Crystal record: Ta2Nb2Mo2C3 (C2/m)

The starting structure is that of Nb2C (P-3m1), with 1/3 of the Nb replaced by Mo and 1/3 of the Nb replaced by Ta in one ordered arrangement.

PBEsol: plane-wave DFT (VASP), gave the structure
PET-MAD-S 1.6: machine-learned potential, relaxed for itself

Computing times, on virtual CPUs of a shared server
Method | k-points | One run
PBEsol (VASP) | 11×11×5 | 6.8 min on 2 CPUs
PET-MAD-S 1.6 | n/a | under 1 s on 1 CPU
One run is the wall time to compute the 9-atom cell from scratch, at fixed geometry with those k-points, plus any analysis of its bands, orbitals and charges, which differs between methods.

The density of states is a broadened average over interpolated bands, and can be 20% or more from the value at the Fermi level itself. The formation energy's elemental references include diamond-cubic C.

The crystal is monoclinic (C2/m). Its primitive cell in JSON:
{"lattice_angstrom": [[0.0, -3.0829, 0.0], [-5.5316, 1.5415, -0.0552], [1.6536, 0.0, -6.961]], "species": ["C", "C", "C", "Nb", "Nb", "Mo", "Mo", "Ta", "Ta"], "fractional": [[0.3326, 0.6651, 0.1668], [0.0, 0.0, 0.5], [0.6674, 0.3349, 0.8332], [0.0273, 0.0546, 0.805], [0.9727, 0.9454, 0.195], [0.6359, 0.2718, 0.5271], [0.3641, 0.7282, 0.4729], [0.3049, 0.6097, 0.8542], [0.6951, 0.3903, 0.1458]]}

Method | Formation energy (eV/atom) | Volume per atom (Å³) | Bulk modulus (GPa) | Density of states at E_F (states/eV per atom)
PBEsol | −0.455 | 13.22 | n/a | 0.37
PET-MAD-S 1.6 | −0.484 | 13.43 | 234 | n/a

It has no band gap in PBEsol, and the states at the Fermi level are mainly Mo d, Nb d and Ta d.

At 0 K, PET-MAD-S 1.6 finds no imaginary vibration in a supercell of 72 atoms.